Relaxed structures: TiClI3

In TiClI3, every Ti atom was replaced by Zr or Hf. Each began in the structure of TiClI3, and the atoms and the lattice relaxed within its symmetry.

TiClI3 (P63mc), relaxed in rev-vdW-DF2 (Quantum ESPRESSO) (doubtful: two programs disagree under rev-vdW-DF2):
{"group": "P6_3mc", "cell": {"a": 8.4, "c": 6.759}, "sites": [["Cl", "2b", "1/3", "2/3", 0.1733], ["I", "6c", 0.1691, 0.3382, 0.6276], ["Ti", "2b", "1/3", "2/3", 0.4971]]}

TiClI3 (P63mc), relaxed in LDA (GPAW):
{"group": "P6_3mc", "cell": {"a": 8.044, "c": 6.462}, "sites": [["Cl", "2b", "1/3", "2/3", 0.1628], ["I", "6c", 0.1641, 0.3283, 0.6312], ["Ti", "2b", "1/3", "2/3", 0.497]]}

TiClI3 (P63mc), relaxed in vdW-DF (SIESTA):
{"group": "P6_3mc", "cell": {"a": 8.698, "c": 6.961}, "sites": [["Cl", "2b", "1/3", "2/3", 0.1783], ["I", "6c", 0.1724, 0.3447, 0.6262], ["Ti", "2b", "1/3", "2/3", 0.4965]]}

ZrClI3 (P63mc), relaxed in HSE06+D3 (VASP) (doubtful: two programs disagree under rev-vdW-DF2):
{"group": "P6_3mc", "cell": {"a": 8.96, "c": 7.103}, "sites": [["Cl", "2b", "1/3", "2/3", 0.1723], ["I", "6c", 0.1713, 0.3426, 0.6278], ["Zr", "2b", "1/3", "2/3", 0.4977]]}

ZrClI3 (P63mc), relaxed in rev-vdW-DF2 (Quantum ESPRESSO) (doubtful: two programs disagree under rev-vdW-DF2):
{"group": "P6_3mc", "cell": {"a": 8.64, "c": 6.881}, "sites": [["Cl", "2b", "1/3", "2/3", 0.1568], ["I", "6c", 0.1652, 0.3303, 0.6337], ["Zr", "2b", "1/3", "2/3", 0.4956]]}

ZrClI3 (P63mc), relaxed in r2SCAN+D3(BJ) (VASP) (doubtful: two programs disagree under rev-vdW-DF2):
{"group": "P6_3mc", "cell": {"a": 8.635, "c": 6.905}, "sites": [["Cl", "2b", "1/3", "2/3", 0.159], ["I", "6c", 0.1654, 0.3308, 0.6329], ["Zr", "2b", "1/3", "2/3", 0.4956]]}

ZrClI3 (P63mc), relaxed in vdW-DF (SIESTA):
{"group": "P6_3mc", "cell": {"a": 8.889, "c": 7.075}, "sites": [["Cl", "2b", "1/3", "2/3", 0.1617], ["I", "6c", 0.1683, 0.3367, 0.6323], ["Zr", "2b", "1/3", "2/3", 0.4947]]}

HfClI3 (P63mc), relaxed in rev-vdW-DF2 (Quantum ESPRESSO) (doubtful: two programs disagree under rev-vdW-DF2):
{"group": "P6_3mc", "cell": {"a": 8.663, "c": 6.928}, "sites": [["Cl", "2b", "1/3", "2/3", 0.1635], ["Hf", "2b", "1/3", "2/3", 0.4971], ["I", "6c", 0.1662, 0.3324, 0.6309]]}

HfClI3 (P63mc), relaxed in LDA (GPAW):
{"group": "P6_3mc", "cell": {"a": 8.298, "c": 6.625}, "sites": [["Cl", "2b", "1/3", "2/3", 0.1521], ["Hf", "2b", "1/3", "2/3", 0.4961], ["I", "6c", 0.1616, 0.3233, 0.635]]}

HfClI3 (P63mc), relaxed in vdW-DF (SIESTA):
{"group": "P6_3mc", "cell": {"a": 8.875, "c": 7.076}, "sites": [["Cl", "2b", "1/3", "2/3", 0.1674], ["Hf", "2b", "1/3", "2/3", 0.4964], ["I", "6c", 0.1692, 0.3384, 0.6298]]}

HfClI3 (P63mc), held on the lattice of TiClI3, relaxed in HSE06+D3 (VASP) (doubtful: two programs disagree under rev-vdW-DF2):
{"group": "P6_3mc", "cell": {"a": 8.641, "c": 6.941}, "sites": [["Cl", "2b", "1/3", "2/3", 0.1676], ["Hf", "2b", "1/3", "2/3", 0.497], ["I", "6c", 0.1673, 0.3346, 0.6296]]}

HfClI3 (P63mc), held on the lattice of TiClI3, relaxed in rev-vdW-DF2 (Quantum ESPRESSO) (doubtful: two programs disagree under rev-vdW-DF2):
{"group": "P6_3mc", "cell": {"a": 8.4, "c": 6.759}, "sites": [["Cl", "2b", "1/3", "2/3", 0.1511], ["Hf", "2b", "1/3", "2/3", 0.4932], ["I", "6c", 0.1626, 0.3252, 0.6363]]}

HfClI3 (P63mc), held on the lattice of TiClI3, relaxed in r2SCAN+D3(BJ) (VASP) (doubtful: two programs disagree under rev-vdW-DF2):
{"group": "P6_3mc", "cell": {"a": 8.375, "c": 6.768}, "sites": [["Cl", "2b", "1/3", "2/3", 0.1547], ["Hf", "2b", "1/3", "2/3", 0.4936], ["I", "6c", 0.1631, 0.3262, 0.635]]}

HfClI3 (P63mc), held on the lattice of TiClI3, relaxed in vdW-DF (SIESTA):
{"group": "P6_3mc", "cell": {"a": 8.699, "c": 6.962}, "sites": [["Cl", "2b", "1/3", "2/3", 0.1608], ["Hf", "2b", "1/3", "2/3", 0.4951], ["I", "6c", 0.1666, 0.3332, 0.6325]]}
